Relaxed structures: Ti2Ir3Rh3

One point defect at a time was put into Ti2Ir3Rh3: Ti vacancy (site 1 of 2); Rh vacancy; Ir-on-Rh antisite. The perfect cell has 24 atoms. Its lattice was held, and the atoms relaxed.

Ti2Ir3Rh3 (P-6m2), relaxed in r2SCAN:
{"group": "P-6m2", "cell": {"a": 5.472, "c": 4.369}, "sites": [["Ir", "3k", 0.3354, 0.1677, 0.5], ["Rh", "3j", 0.5006, 0.0011, 0], ["Ti", "1a", 0, 0, 0], ["Ti", "1d", "1/3", "2/3", 0.5]]}

Ti2Ir3Rh3 (P-6m2), relaxed in PBEsol:
{"group": "P-6m2", "cell": {"a": 5.442, "c": 4.35}, "sites": [["Ir", "3k", 0.335, 0.1675, 0.5], ["Rh", "3j", 0.5006, 0.0013, 0], ["Ti", "1a", 0, 0, 0], ["Ti", "1d", "1/3", "2/3", 0.5]]}

Ti2Ir3Rh3 (P-6m2), relaxed in r2SCAN+rVV10:
{"group": "P-6m2", "cell": {"a": 5.455, "c": 4.358}, "sites": [["Ir", "3k", 0.3354, 0.1677, 0.5], ["Rh", "3j", 0.5005, 0.001, 0], ["Ti", "1a", 0, 0, 0], ["Ti", "1d", "1/3", "2/3", 0.5]]}

A neutral Ti vacancy (site 1 of 2) in Ti2Ir3Rh3 (P-6m2), 24-atom cell, relaxed in r2SCAN:
{"group": "R32", "cell": {"a": 9.478, "c": 13.108}, "sites": [["Ir", "9e", 0, 0.8306, 0.5], ["Ir", "18f", 0.0024, 0.8408, 0.165], ["Rh", "9d", 0, 0.5018, 0], ["Rh", "18f", 0.0017, 0.5033, 0.6649], ["Ti", "6c", 0, 0, 0.3399], ["Ti", "9e", 0, 0.3342, 0.5]]}

A neutral Ti vacancy (site 1 of 2) in Ti2Ir3Rh3 (P-6m2), 24-atom cell, relaxed in PBEsol:
{"group": "R32", "cell": {"a": 9.426, "c": 13.05}, "sites": [["Ir", "9e", 0, 0.8307, 0.5], ["Ir", "18f", 0.0021, 0.8404, 0.1649], ["Rh", "9d", 0, 0.5018, 0], ["Rh", "18f", 0.0016, 0.503, 0.665], ["Ti", "6c", 0, 0, 0.3394], ["Ti", "9e", 0, 0.3341, 0.5]]}

A neutral Ti vacancy (site 1 of 2) in Ti2Ir3Rh3 (P-6m2), 24-atom cell, relaxed in r2SCAN+rVV10:
{"group": "R32", "cell": {"a": 9.448, "c": 13.075}, "sites": [["Ir", "9e", 0, 0.8306, 0.5], ["Ir", "18f", 0.0023, 0.8406, 0.1648], ["Rh", "9d", 0, 0.5018, 0], ["Rh", "18f", 0.0019, 0.5033, 0.665], ["Ti", "6c", 0, 0, 0.3396], ["Ti", "9e", 0, 0.3341, 0.5]]}

A neutral Rh vacancy in Ti2Ir3Rh3 (P-6m2), 24-atom cell, relaxed in r2SCAN:
23
Lattice="5.472 0 4.3693 -2.736 4.7389 4.3693 -2.736 -4.7389 4.3693" pbc="T T T"
Ir -0.022 -1.603 2.197
Rh 1.345 -2.37 4.369
Ti 0.021 -0.041 4.357
Rh 2.741 0.006 4.379
Rh -1.37 2.362 4.36
Rh 1.346 2.378 4.372
Ir -1.359 -3.918 6.541
Ir 1.369 -3.932 6.542
Ti -2.724 -1.595 6.519
Ir -0.013 -1.592 6.545
Ti 2.756 -1.583 6.589
Ir -4.099 0.807 6.563
Ir -1.383 0.781 6.566
Ir 1.365 0.799 6.552
Ir 4.1 0.792 6.554
Ti -0.006 3.163 6.554
Ir 2.726 3.157 6.556
Rh 1.354 -2.373 8.749
Rh -2.747 0.02 8.739
Ti 0.044 -0.025 8.739
Rh 2.732 0.014 8.728
Rh 1.35 2.384 8.736
Ti -5.426 0.002 8.751

A neutral Rh vacancy in Ti2Ir3Rh3 (P-6m2), 24-atom cell, relaxed in PBEsol:
23
Lattice="5.4418 0 4.3501 -2.7209 4.7128 4.3501 -2.7209 -4.7128 4.3501" pbc="T T T"
Ir -0.02 -1.593 2.188
Ti 0.015 -0.035 4.34
Rh -1.364 2.352 4.342
Rh 1.34 -2.358 4.351
Rh 2.723 0.005 4.358
Rh 1.343 2.364 4.351
Ir -1.352 -3.899 6.512
Ir 1.361 -3.912 6.514
Ti -2.707 -1.587 6.492
Ir -0.01 -1.584 6.516
Ir -4.075 0.801 6.534
Ir -1.374 0.777 6.536
Ir 1.358 0.793 6.523
Ir 4.078 0.787 6.525
Ti -0.004 3.144 6.525
Ir 2.713 3.14 6.527
Ti 2.742 -1.575 6.558
Rh 1.345 -2.359 8.709
Ti -5.404 0.005 8.71
Rh -2.73 0.019 8.7
Ti 0.037 -0.022 8.7
Rh 2.715 0.014 8.691
Rh 1.345 2.368 8.699

A neutral Rh vacancy in Ti2Ir3Rh3 (P-6m2), 24-atom cell, relaxed in r2SCAN+rVV10:
23
Lattice="5.4546 0 4.3583 -2.7273 4.7238 4.3583 -2.7273 -4.7238 4.3583" pbc="T T T"
Ir -0.023 -1.597 2.194
Ti 0.018 -0.041 4.346
Rh -1.366 2.356 4.35
Rh 1.341 -2.363 4.358
Rh 2.731 0.005 4.367
Rh 1.343 2.371 4.36
Ir -1.355 -3.905 6.523
Ir 1.364 -3.92 6.525
Ti -2.714 -1.59 6.5
Ir -0.013 -1.587 6.526
Ir -4.087 0.805 6.549
Ir -1.378 0.779 6.55
Ir 1.361 0.797 6.535
Ir 4.086 0.79 6.537
Ir 2.718 3.147 6.54
Ti -0.006 3.153 6.537
Ti 2.748 -1.578 6.575
Rh 1.351 -2.366 8.726
Ti -5.41 0.005 8.728
Rh -2.737 0.02 8.717
Ti 0.043 -0.025 8.717
Rh 2.724 0.013 8.707
Rh 1.346 2.376 8.714

A neutral Ir-on-Rh antisite in Ti2Ir3Rh3 (P-6m2), 24-atom cell, relaxed in r2SCAN:
24
Lattice="5.472 0 4.3693 -2.736 4.7389 4.3693 -2.736 -4.7389 4.3693" pbc="T T T"
Ti -2.734 -4.729 4.369
Ir -1.363 -2.372 4.369
Rh -2.734 0.008 4.368
Ti -0.007 -0.007 4.37
Rh 2.737 0.002 4.372
Rh -1.369 2.367 4.367
Rh 1.373 2.364 4.37
Ti -2.729 -1.577 6.543
Ir -1.361 -3.946 6.558
Ir 1.355 -3.947 6.556
Ir 0.001 -1.589 6.558
Ti 2.738 -1.587 6.565
Ir -4.095 0.794 6.55
Ir -1.376 0.8 6.551
Ir 1.375 0.794 6.554
Ir 4.094 0.796 6.554
Ir -2.735 3.152 6.55
Ti -0.004 3.161 6.554
Ir 2.736 3.151 6.554
Rh 1.362 -2.375 8.74
Rh -2.734 0.005 8.738
Ti -0.007 0.004 8.739
Rh -1.371 2.365 8.739
Rh 1.375 2.367 8.738

A neutral Ir-on-Rh antisite in Ti2Ir3Rh3 (P-6m2), 24-atom cell, relaxed in PBEsol:
24
Lattice="5.4418 0 4.3501 -2.7209 4.7128 4.3501 -2.7209 -4.7128 4.3501" pbc="T T T"
Ti -2.72 -4.706 4.349
Rh -2.719 0.008 4.349
Rh -1.363 2.353 4.348
Ir -1.355 -2.359 4.35
Ti -0.006 -0.004 4.351
Rh 2.722 0.003 4.352
Rh 1.366 2.351 4.351
Ir -1.355 -3.925 6.529
Ir 1.35 -3.926 6.527
Ti -2.717 -1.569 6.517
Ir 0.001 -1.578 6.529
Ti 2.721 -1.576 6.533
Ir -4.075 0.789 6.521
Ir -1.367 0.794 6.523
Ir 1.367 0.788 6.525
Ir 4.073 0.79 6.525
Ir -2.72 3.136 6.521
Ti -0.003 3.143 6.525
Ir 2.721 3.135 6.525
Rh 1.355 -2.362 8.702
Rh -2.719 0.005 8.699
Ti -0.005 0.003 8.7
Rh -1.364 2.352 8.701
Rh 1.368 2.354 8.699

A neutral Ir-on-Rh antisite in Ti2Ir3Rh3 (P-6m2), 24-atom cell, relaxed in r2SCAN+rVV10:
24
Lattice="5.4546 0 4.3583 -2.7273 4.7238 4.3583 -2.7273 -4.7238 4.3583" pbc="T T T"
Ti -2.725 -4.714 4.358
Ir -1.359 -2.365 4.358
Rh -2.726 0.007 4.356
Ti -0.007 -0.007 4.359
Rh 2.729 0.002 4.361
Rh -1.364 2.36 4.355
Rh 1.368 2.357 4.359
Ir -1.356 -3.934 6.542
Ir 1.351 -3.935 6.54
Ti -2.72 -1.572 6.527
Ir 0.001 -1.584 6.542
Ti 2.729 -1.582 6.548
Ir -4.082 0.791 6.533
Ir -1.372 0.797 6.535
Ir 1.371 0.791 6.537
Ir 4.081 0.793 6.537
Ir -2.726 3.142 6.533
Ir 2.728 3.141 6.537
Ti -0.004 3.152 6.537
Rh 1.358 -2.367 8.719
Rh -2.725 0.005 8.716
Ti -0.008 0.004 8.717
Rh -1.367 2.358 8.717
Rh 1.37 2.36 8.716
